Relaxed structures: HfTiGe2Si2

The amount of Sc in HfTiGe2Si2 was varied, by putting it in place of one Hf atom in cells of 48 and 24 atoms. In each cell the atoms and the lattice relaxed.

HfTiGe2Si2 (F222), relaxed in r2SCAN+D3(BJ)-ATM (our DFT code):
{"group": "F222", "cell": {"a": 5.003, "b": 8.581, "c": 8.786}, "sites": [["Ge", "8i", 0.25, 0.0876, 0.25], ["Hf", "4d", 0.25, 0.25, 0.75], ["Si", "8f", 0, 0.1587, 0], ["Ti", "4b", 0, 0, 0.5]]}

Sc substituting for Hf in HfTiGe2Si2 (F222), 12.5% Sc, relaxed in r2SCAN (our DFT code):
{"group": "F222", "cell": {"a": 10.036, "b": 17.264, "c": 17.651}, "sites": [["Ge", "8f", 0, 0.1689, 0.5], ["Ge", "8f", 0, 0.1692, 0], ["Ge", "8i", 0.25, 0.1686, 0.25], ["Ge", "8i", 0.25, 0.1689, 0.75], ["Ge", "16k", 0.0003, 0.0811, 0.2503], ["Ge", "16k", 0.2496, 0.081, 0.0002], ["Hf", "4b", 0, 0, 0.5], ["Hf", "8h", 0.25, 0.25, 0.0002], ["Hf", "8i", 0.25, 0.0002, 0.75], ["Hf", "8j", 0.0001, 0.25, 0.25], ["Sc", "4a", 0, 0, 0], ["Si", "16k", 0.1236, 0.045, 0.1255], ["Si", "16k", 0.1248, 0.2042, 0.6247], ["Si", "16k", 0.1249, 0.0458, 0.625], ["Si", "16k", 0.1251, 0.204, 0.1249], ["Ti", "16k", 0.1253, 0.1248, 0.3751], ["Ti", "16k", 0.1254, 0.1254, 0.8746]]}

Sc substituting for Hf in HfTiGe2Si2 (F222), 12.5% Sc, relaxed in PBE (our DFT code):
{"group": "F222", "cell": {"a": 10.096, "b": 17.335, "c": 17.765}, "sites": [["Ge", "8f", 0, 0.1685, 0.5], ["Ge", "8f", 0, 0.1686, 0], ["Ge", "8i", 0.25, 0.1683, 0.25], ["Ge", "8i", 0.25, 0.1685, 0.75], ["Ge", "16k", 0.0002, 0.0815, 0.2503], ["Ge", "16k", 0.2495, 0.0813, 0.0002], ["Hf", "4b", 0, 0, 0.5], ["Hf", "8h", 0.25, 0.25, 0.0002], ["Hf", "8i", 0.25, 0.0002, 0.75], ["Hf", "8j", 0.0001, 0.25, 0.25], ["Sc", "4a", 0, 0, 0], ["Si", "16k", 0.1234, 0.0442, 0.1253], ["Si", "16k", 0.1248, 0.2049, 0.6247], ["Si", "16k", 0.125, 0.0451, 0.625], ["Si", "16k", 0.1251, 0.2047, 0.1249], ["Ti", "16k", 0.1253, 0.1248, 0.3751], ["Ti", "16k", 0.1254, 0.1254, 0.8746]]}

Sc substituting for Hf in HfTiGe2Si2 (F222), 12.5% Sc, relaxed in r2SCAN+D3(BJ)-ATM (our DFT code):
{"group": "F222", "cell": {"a": 9.994, "b": 17.181, "c": 17.594}, "sites": [["Ge", "8f", 0, 0.1689, 0.5], ["Ge", "8f", 0, 0.1691, 0], ["Ge", "8i", 0.25, 0.1686, 0.25], ["Ge", "8i", 0.25, 0.1689, 0.75], ["Ge", "16k", 0.0003, 0.0811, 0.2503], ["Ge", "16k", 0.2495, 0.0809, 0.0002], ["Hf", "4b", 0, 0, 0.5], ["Hf", "8h", 0.25, 0.25, 0.0002], ["Hf", "8i", 0.25, 0.0002, 0.75], ["Hf", "8j", 0.0001, 0.25, 0.25], ["Sc", "4a", 0, 0, 0], ["Si", "16k", 0.1235, 0.0448, 0.1254], ["Si", "16k", 0.1248, 0.2043, 0.6247], ["Si", "16k", 0.1249, 0.0457, 0.625], ["Si", "16k", 0.1251, 0.2041, 0.1249], ["Ti", "16k", 0.1253, 0.1248, 0.3751], ["Ti", "16k", 0.1254, 0.1253, 0.8746]]}

Sc substituting for Hf in HfTiGe2Si2 (F222), 25% Sc, relaxed in r2SCAN (our DFT code):
{"group": "I222", "cell": {"a": 8.626, "b": 8.833, "c": 10.049}, "sites": [["Ge", "4e", 0.1601, 0, 0], ["Ge", "4f", 0.1634, 0, 0.5], ["Ge", "8k", 0.1624, 0.4996, 0.2502], ["Hf", "2d", 0, 0.5, 0], ["Hf", "4i", 0, 0, 0.2502], ["Sc", "2b", 0, 0.5, 0.5], ["Si", "8k", 0.0899, 0.2488, 0.3765], ["Si", "8k", 0.0915, 0.2499, 0.8749], ["Ti", "8k", 0.2498, 0.2503, 0.1259]]}

Sc substituting for Hf in HfTiGe2Si2 (F222), 25% Sc, relaxed in PBE (our DFT code):
{"group": "I222", "cell": {"a": 8.66, "b": 8.888, "c": 10.109}, "sites": [["Ge", "4e", 0.1614, 0, 0], ["Ge", "4f", 0.1641, 0, 0.5], ["Ge", "8k", 0.1631, 0.4996, 0.2504], ["Hf", "2d", 0, 0.5, 0], ["Hf", "4i", 0, 0, 0.2503], ["Sc", "2b", 0, 0.5, 0.5], ["Si", "8k", 0.0882, 0.2491, 0.3767], ["Si", "8k", 0.09, 0.2499, 0.8749], ["Ti", "8k", 0.2498, 0.2503, 0.1258]]}

Sc substituting for Hf in HfTiGe2Si2 (F222), 25% Sc, relaxed in PBEsol (GPAW):
{"group": "I222", "cell": {"a": 8.548, "b": 8.823, "c": 9.992}, "sites": [["Ge", "4e", 0.1621, 0, 0], ["Ge", "4f", 0.1643, 0, 0.5], ["Ge", "8k", 0.1633, 0.4997, 0.2505], ["Hf", "2d", 0, 0.5, 0], ["Hf", "4i", 0, 0, 0.2503], ["Sc", "2b", 0, 0.5, 0.5], ["Si", "8k", 0.0876, 0.2495, 0.3768], ["Si", "8k", 0.0898, 0.2498, 0.8749], ["Ti", "8k", 0.2496, 0.2504, 0.1259]]}

Sc substituting for Hf in HfTiGe2Si2 (F222), 25% Sc, relaxed in r2SCAN+D3(BJ)-ATM (our DFT code):
{"group": "I222", "cell": {"a": 8.584, "b": 8.807, "c": 10.003}, "sites": [["Ge", "4e", 0.1603, 0, 0], ["Ge", "4f", 0.1634, 0, 0.5], ["Ge", "8k", 0.1624, 0.4996, 0.2503], ["Hf", "2d", 0, 0.5, 0], ["Hf", "4i", 0, 0, 0.2502], ["Sc", "2b", 0, 0.5, 0.5], ["Si", "8k", 0.0897, 0.2489, 0.3765], ["Si", "8k", 0.0915, 0.2499, 0.8749], ["Ti", "8k", 0.2498, 0.2503, 0.1259]]}
